Relaxed structures: Sn2STe

In Sn2STe, a fraction x of the S atoms was replaced by Se. Every composition used one cell of 8 atoms with 2 of these sites, and the atoms and the lattice relaxed.

Sn2STe (Pmc21), relaxed in r2SCAN (VASP):
{"group": "Pmc2_1", "cell": {"a": 4.176, "b": 4.883, "c": 11.831}, "sites": [["S", "2b", 0.5, 0.2467, 0.4588], ["Sn", "2a", 0, 0.0817, 0.9998], ["Sn", "2b", 0.5, 0.3206, 0.2417], ["Te", "2a", 0, 0.2576, 0.7538]]}

Sn2STe (Pmc21), relaxed in PBEsol (VASP):
{"group": "Pmc2_1", "cell": {"a": 4.181, "b": 4.609, "c": 11.583}, "sites": [["S", "2b", 0.5, 0.2548, 0.4627], ["Sn", "2a", 0, 0.0986, 0.0028], ["Sn", "2b", 0.5, 0.2903, 0.2402], ["Te", "2a", 0, 0.2565, 0.7485]]}

Sn2STe (Pmc21), relaxed in LDA (GPAW):
{"group": "Pmc2_1", "cell": {"a": 4.136, "b": 4.55, "c": 11.438}, "sites": [["S", "2b", 0.5, 0.2563, 0.4629], ["Sn", "2a", 0, 0.0996, 0.0038], ["Sn", "2b", 0.5, 0.2923, 0.2388], ["Te", "2a", 0, 0.2555, 0.7486]]}

Sn2STe (Pmc21), relaxed in SCAN+rVV10 (VASP):
{"group": "Pmc2_1", "cell": {"a": 4.154, "b": 4.736, "c": 11.683}, "sites": [["S", "2b", 0.5, 0.258, 0.4607], ["Sn", "2a", 0, 0.0847, 0.0026], ["Sn", "2b", 0.5, 0.3062, 0.2406], ["Te", "2a", 0, 0.256, 0.7502]]}

Sn2STe (Pmc21), relaxed in optB88-vdW (SIESTA):
{"group": "Pmc2_1", "cell": {"a": 4.313, "b": 4.743, "c": 12.058}, "sites": [["S", "2b", 0.5, 0.2608, 0.4636], ["Sn", "2a", 0, 0.0979, 0.9971], ["Sn", "2b", 0.5, 0.3081, 0.2437], ["Te", "2a", 0, 0.2491, 0.7496]]}

Sn4SeSTe2 (Pm), relaxed in r2SCAN (VASP):
{"group": "Pm", "cell": {"a": 4.871, "b": 4.223, "c": 11.945, "beta": 90.47}, "sites": [["S", "1b", 0.7554, 0.5, 0.961], ["Se", "1b", 0.2589, 0.5, 0.4611], ["Sn", "1a", 0.0845, 0, 0.9989], ["Sn", "1a", 0.898, 0, 0.4977], ["Sn", "1b", 0.3285, 0.5, 0.2343], ["Sn", "1b", 0.6748, 0.5, 0.7461], ["Te", "1a", 0.2531, 0, 0.7569], ["Te", "1a", 0.7467, 0, 0.2523]]}

Sn4SeSTe2 (Pm), relaxed in PBEsol (VASP):
{"group": "Pm", "cell": {"a": 4.584, "b": 4.23, "c": 11.664, "beta": 90.18}, "sites": [["S", "1b", 0.7445, 0.5, 0.9651], ["Se", "1b", 0.2691, 0.5, 0.4647], ["Sn", "1a", 0.0987, 0, 0.0019], ["Sn", "1a", 0.8791, 0, 0.5028], ["Sn", "1b", 0.3005, 0.5, 0.2313], ["Sn", "1b", 0.7065, 0.5, 0.744], ["Te", "1a", 0.2515, 0, 0.75], ["Te", "1a", 0.7502, 0, 0.2484]]}

Sn4SeSTe2 (Pm), relaxed in LDA (GPAW):
{"group": "Pm", "cell": {"a": 4.53, "b": 4.184, "c": 11.524, "beta": 90.12}, "sites": [["S", "1b", 0.7429, 0.5, 0.9655], ["Se", "1b", 0.2698, 0.5, 0.4644], ["Sn", "1a", 0.0994, 0, 0.0028], ["Sn", "1a", 0.8786, 0, 0.5037], ["Sn", "1b", 0.3034, 0.5, 0.2298], ["Sn", "1b", 0.7039, 0.5, 0.7431], ["Te", "1a", 0.2505, 0, 0.7502], ["Te", "1a", 0.7515, 0, 0.2486]]}

Sn4SeSTe2 (Pm), relaxed in SCAN+rVV10 (VASP):
{"group": "Pm", "cell": {"a": 4.762, "b": 4.196, "c": 11.767, "beta": 90.23}, "sites": [["S", "1b", 0.7479, 0.5, 0.9637], ["Se", "1b", 0.2626, 0.5, 0.4608], ["Sn", "1a", 0.0882, 0, 0.0026], ["Sn", "1a", 0.893, 0, 0.5018], ["Sn", "1b", 0.3222, 0.5, 0.2289], ["Sn", "1b", 0.6859, 0.5, 0.7443], ["Te", "1a", 0.2524, 0, 0.7547], ["Te", "1a", 0.7479, 0, 0.2514]]}

Sn4SeSTe2 (Pm), relaxed in optB88-vdW (SIESTA):
{"group": "Pm", "cell": {"a": 4.729, "b": 4.361, "c": 12.165, "beta": 90.24}, "sites": [["S", "1b", 0.738, 0.5, 0.9665], ["Se", "1b", 0.2742, 0.5, 0.4653], ["Sn", "1a", 0.0972, 0, 0.9961], ["Sn", "1a", 0.8837, 0, 0.4961], ["Sn", "1b", 0.3197, 0.5, 0.2356], ["Sn", "1b", 0.6862, 0.5, 0.7487], ["Te", "1a", 0.242, 0, 0.7513], ["Te", "1a", 0.7589, 0, 0.2486]]}

Sn2SeTe (Pmc21), relaxed in r2SCAN (VASP):
{"group": "Pmc2_1", "cell": {"a": 4.27, "b": 4.858, "c": 12.067}, "sites": [["Se", "2b", 0.5, 0.2558, 0.4634], ["Sn", "2a", 0, 0.1062, 0.9965], ["Sn", "2b", 0.5, 0.3319, 0.239], ["Te", "2a", 0, 0.2496, 0.7552]]}

Sn2SeTe (Pmc21), relaxed in PBEsol (VASP):
{"group": "Pmc2_1", "cell": {"a": 4.278, "b": 4.562, "c": 11.761}, "sites": [["Se", "2b", 0.5, 0.2691, 0.4672], ["Sn", "2a", 0, 0.1223, 0.0013], ["Sn", "2b", 0.5, 0.3037, 0.2356], ["Te", "2a", 0, 0.2449, 0.75]]}

Sn2SeTe (Pmc21), relaxed in SCAN+rVV10 (VASP):
{"group": "Pmc2_1", "cell": {"a": 4.256, "b": 4.727, "c": 11.905}, "sites": [["Se", "2b", 0.5, 0.2557, 0.4647], ["Sn", "2a", 0, 0.1196, 0.9991], ["Sn", "2b", 0.5, 0.3157, 0.2366], ["Te", "2a", 0, 0.2527, 0.7536]]}

Sn2SeTe (Pmc21), relaxed in optB88-vdW (SIESTA):
{"group": "Pmc2_1", "cell": {"a": 4.41, "b": 4.718, "c": 12.266}, "sites": [["Se", "2b", 0.5, 0.2736, 0.4679], ["Sn", "2a", 0, 0.1172, 0.9953], ["Sn", "2b", 0.5, 0.3235, 0.2401], ["Te", "2a", 0, 0.2362, 0.7508]]}
